Relaxed structures: Cu3SbSe4

Films of Cu3SbSe4 with (100) faces were cut to different thicknesses. Each has the bulk's composition, and bare surfaces. The in-plane lattice was held at the bulk's, and all atoms relaxed.

The (100) surface of Cu3SbSe4 (I-42m), 5.7 Å film, relaxed in PBE:
16
Lattice="11.4053 0 0 0 5.7295 0 0 0 18.5156" pbc="T T F"
Se 0.749 0.973 6.425
Se 10.657 4.757 6.425
Sb 5.703 2.865 7.63
Cu 0 2.865 7.749
Cu 2.285 0.687 8.146
Cu 9.12 5.043 8.146
Se 4.201 1.492 9.241
Se 7.204 4.238 9.241
Se 9.904 1.373 9.275
Se 1.501 4.356 9.275
Cu 7.988 2.178 10.37
Cu 3.418 3.551 10.37
Cu 5.703 0 10.766
Sb 0 0 10.886
Se 6.451 1.892 12.09
Se 4.954 3.837 12.09

The (100) surface of Cu3SbSe4 (I-42m), 8.6 Å film, relaxed in PBE:
24
Lattice="11.4053 0 0 0 5.7295 0 0 0 21.379" pbc="T T F"
Se 0.782 0.964 6.491
Se 10.624 4.765 6.491
Sb 5.703 2.865 7.646
Cu 0 2.865 7.843
Cu 2.347 0.523 8.163
Cu 9.058 5.207 8.163
Se 9.808 1.551 9.191
Se 1.597 4.179 9.191
Se 4.272 1.432 9.257
Se 7.133 4.297 9.257
Sb 0 0 10.69
Cu 5.703 0 10.69
Cu 2.908 2.865 10.69
Cu 8.497 2.865 10.69
Se 7.133 1.432 12.122
Se 4.272 4.297 12.122
Se 1.597 1.551 12.188
Se 9.808 4.179 12.188
Cu 9.058 0.523 13.216
Cu 2.347 5.207 13.216
Cu 0 2.865 13.536
Sb 5.703 2.865 13.733
Se 10.624 0.964 14.888
Se 0.782 4.765 14.888

The (100) surface of Cu3SbSe4 (I-42m), 11.5 Å film, relaxed in PBE:
32
Lattice="11.4053 0 0 0 5.7295 0 0 0 24.2425" pbc="T T F"
Se 0.833 0.917 6.642
Se 10.572 4.812 6.642
Sb 5.703 2.865 7.701
Cu 0 2.865 7.83
Cu 2.466 0.313 8.198
Cu 8.939 5.416 8.198
Se 9.712 1.729 9.189
Se 1.693 4.001 9.189
Se 4.294 1.37 9.274
Se 7.111 4.359 9.274
Sb 0 0 10.5
Cu 5.703 0 10.786
Cu 2.891 2.711 10.787
Cu 8.514 3.018 10.787
Se 7.17 1.469 12.025
Se 4.236 4.26 12.025
Se 1.467 1.395 12.217
Se 9.938 4.334 12.217
Cu 8.594 0.154 13.455
Cu 0 2.865 13.456
Cu 2.812 5.576 13.455
Sb 5.703 2.865 13.743
Se 9.997 1.495 14.968
Se 1.408 4.235 14.968
Se 4.009 1.136 15.053
Se 7.396 4.593 15.053
Cu 8.169 2.552 16.044
Cu 3.237 3.178 16.044
Cu 5.703 0 16.413
Sb 0 0 16.541
Se 6.536 1.947 17.601
Se 4.869 3.782 17.601

The (100) surface of Cu3SbSe4 (I-42m), 14.3 Å film, relaxed in PBE:
40
Lattice="11.4053 0 0 0 5.7295 0 0 0 27.1059" pbc="T T F"
Se 0.802 0.944 6.518
Se 10.604 4.785 6.518
Sb 5.703 2.865 7.687
Cu 0 2.865 7.818
Cu 2.382 0.451 8.158
Cu 9.024 5.278 8.158
Se 9.785 1.612 9.176
Se 1.621 4.117 9.176
Se 4.25 1.424 9.268
Se 7.156 4.306 9.268
Sb 0 0 10.628
Cu 5.703 0 10.695
Cu 2.852 2.812 10.753
Cu 8.553 2.918 10.753
Se 7.224 1.349 12.005
Se 4.181 4.38 12.005
Se 1.51 1.489 12.235
Se 9.895 4.241 12.235
Cu 2.898 0 13.553
Cu 8.508 0 13.553
Cu 0 2.865 13.553
Sb 5.703 2.865 13.553
Se 9.895 1.489 14.871
Se 1.51 4.241 14.871
Se 4.181 1.349 15.101
Se 7.224 4.38 15.101
Cu 5.703 0 16.411
Cu 8.553 2.812 16.353
Cu 2.852 2.918 16.353
Sb 0 0 16.478
Se 7.156 1.424 17.838
Se 4.25 4.306 17.838
Se 1.621 1.612 17.93
Se 9.785 4.117 17.93
Cu 9.024 0.451 18.948
Cu 2.382 5.278 18.948
Cu 0 2.865 19.288
Sb 5.703 2.865 19.419
Se 10.604 0.944 20.588
Se 0.802 4.785 20.588
